Crystal record: VTaCP (P-6m2)

VTaCP was built from VTaCN (P3m1; itself made from TaN by substitution) by replacing N by P.

We optimised the atoms and lattice with plane-wave PBEsol in our DFT code, keeping the symmetry. For comparison we relaxed it with the machine-learned potential SevenNet-0 and r2SCAN (VASP).

Computing times, on virtual CPUs of a shared Intel Xeon (Granite Rapids) server
Method | k-points | One run
PBEsol (our DFT code) | 13×13×9 | 44 s on 1 CPU
r2SCAN (VASP) | 13×13×9 | not given
SevenNet-0 | n/a | under 1 s on 1 CPU
One run is the wall time to compute the 4-atom cell from scratch, at fixed geometry with those k-points, plus any analysis of its bands, orbitals and charges, which differs between methods.

A machine-learned potential finds that this structure, once disturbed, distorts and gains at least 329 meV per atom. The density of states is a broadened average over interpolated bands, and can be 20% or more from the value at the Fermi level itself. PBEsol: This metal's phonons change too much with the k-mesh or smearing to give. The formation energy's elemental references include diamond-cubic C and orthorhombic P. The Fermi velocity is from interpolated bands, which at times puts it 10 to 20% too low.

Hexagonal, P-6m2 (No. 187), with a = 3.984 Å, c = 4.406 Å
C 1f (2/3, 1/3, 1/2)
P 1c (1/3, 2/3, 0)
V 1d (1/3, 2/3, 1/2)
Ta 1e (2/3, 1/3, 0)

Property | PBEsol | SevenNet-0 | r2SCAN
Formation energy (eV/atom) | 0.028 | 0.025 | −0.083
Volume per atom (Å³) | 15.14 | 15.65 | 15.39
Density of states at E_F (states/eV per atom) | 0.63 | n/a | 0.56
Mean Fermi velocity (10⁵ m/s) | 3.6 | n/a | 3.8

It has no band gap in PBEsol, and the states at the Fermi level are mainly V d and Ta d.

At 0 K, PBEsol finds it unstable against strain, though PBEsol in the program VASP finds no imaginary vibration at the zone centre. In PBEsol it is unstable against its elements.